Relaxed structures: TiVCN

Films of TiVCN with (110) faces were cut to different thicknesses. Each has the bulk's composition, and bare surfaces. Indices refer to the conventional cell of the ordered crystal (P4/mmm). The in-plane lattice was held at the bulk's, and all atoms relaxed.

The (110) surface of TiVCN (P4/mmm), 4.1 Å film, relaxed in r2SCAN (VASP):
8
Lattice="4.2421 0 0 0 4.18 0 0 0 15.0747" pbc="T T F"
C 2.121 0 6.422
Ti 0 0 6.537
N 0 2.09 6.551
V 2.121 2.09 6.637
V 2.121 0 8.438
N 0 0 8.524
Ti 0 2.09 8.538
C 2.121 2.09 8.653

The (110) surface of TiVCN (P4/mmm), 4.1 Å film, relaxed in PBEsol (VASP):
8
Lattice="4.1983 0 0 0 4.1524 0 0 0 15.0747" pbc="T T F"
C 2.099 0 6.442
N 0 2.076 6.534
Ti 0 0 6.552
V 2.099 2.076 6.634
V 2.099 0 8.44
N 0 0 8.54
Ti 0 2.076 8.523
C 2.099 2.076 8.633

The (110) surface of TiVCN (P4/mmm), 6.2 Å film, relaxed in r2SCAN (VASP):
12
Lattice="4.2421 0 0 0 4.18 0 0 0 17.1495" pbc="T T F"
C 2.121 0 6.408
N 0 2.09 6.462
Ti 0 0 6.575
V 2.121 2.09 6.641
N 0 0 8.575
V 2.121 0 8.575
Ti 0 2.09 8.575
C 2.121 2.09 8.575
V 2.121 2.09 10.509
Ti 0 0 10.574
C 2.121 0 10.741
N 0 2.09 10.687

The (110) surface of TiVCN (P4/mmm), 6.2 Å film, relaxed in PBEsol (VASP):
12
Lattice="4.1983 0 0 0 4.1524 0 0 0 17.1495" pbc="T T F"
C 2.099 0 6.428
N 0 2.076 6.464
Ti 0 0 6.592
V 2.099 2.076 6.649
N 0 0 8.575
V 2.099 0 8.575
Ti 0 2.076 8.575
C 2.099 2.076 8.575
V 2.099 2.076 10.5
Ti 0 0 10.557
C 2.099 0 10.722
N 0 2.076 10.685

The (110) surface of TiVCN (P4/mmm), 8.3 Å film, relaxed in r2SCAN (VASP):
16
Lattice="4.2421 0 0 0 4.18 0 0 0 19.2242" pbc="T T F"
C 2.121 0 6.4
N 0 2.09 6.479
Ti 0 0 6.566
V 2.121 2.09 6.634
N 0 0 8.532
C 2.121 2.09 8.529
V 2.121 0 8.629
Ti 0 2.09 8.611
Ti 0 0 10.613
V 2.121 2.09 10.596
C 2.121 0 10.695
N 0 2.09 10.692
V 2.121 0 12.591
N 0 0 12.746
Ti 0 2.09 12.659
C 2.121 2.09 12.824

The (110) surface of TiVCN (P4/mmm), 8.3 Å film, relaxed in PBEsol (VASP):
16
Lattice="4.1983 0 0 0 4.1524 0 0 0 19.2242" pbc="T T F"
C 2.099 0 6.43
N 0 2.076 6.487
Ti 0 0 6.59
V 2.099 2.076 6.648
N 0 0 8.544
C 2.099 2.076 8.54
V 2.099 0 8.627
Ti 0 2.076 8.62
Ti 0 0 10.604
V 2.099 2.076 10.598
C 2.099 0 10.685
N 0 2.076 10.681
V 2.099 0 12.576
Ti 0 2.076 12.634
N 0 0 12.737
C 2.099 2.076 12.794

The (110) surface of TiVCN (P4/mmm), 10.4 Å film, relaxed in r2SCAN (VASP):
20
Lattice="4.2421 0 0 0 4.18 0 0 0 21.2989" pbc="T T F"
C 2.121 0 6.349
Ti 0 0 6.538
N 0 2.09 6.489
V 2.121 2.09 6.614
N 0 0 8.532
C 2.121 2.09 8.533
V 2.121 0 8.593
Ti 0 2.09 8.589
Ti 0 0 10.649
C 2.121 0 10.649
N 0 2.09 10.649
V 2.121 2.09 10.649
V 2.121 0 12.706
Ti 0 2.09 12.71
N 0 0 12.767
C 2.121 2.09 12.766
V 2.121 2.09 14.685
Ti 0 0 14.761
N 0 2.09 14.81
C 2.121 0 14.95

The (110) surface of TiVCN (P4/mmm), 10.4 Å film, relaxed in PBEsol (VASP):
20
Lattice="4.1983 0 0 0 4.1524 0 0 0 21.2989" pbc="T T F"
C 2.099 0 6.391
N 0 2.076 6.504
Ti 0 0 6.573
V 2.099 2.076 6.639
N 0 0 8.552
V 2.099 0 8.598
Ti 0 2.076 8.6
C 2.099 2.076 8.554
Ti 0 0 10.649
C 2.099 0 10.649
N 0 2.076 10.649
V 2.099 2.076 10.649
N 0 0 12.747
V 2.099 0 12.701
Ti 0 2.076 12.699
C 2.099 2.076 12.745
Ti 0 0 14.726
V 2.099 2.076 14.66
N 0 2.076 14.795
C 2.099 0 14.908
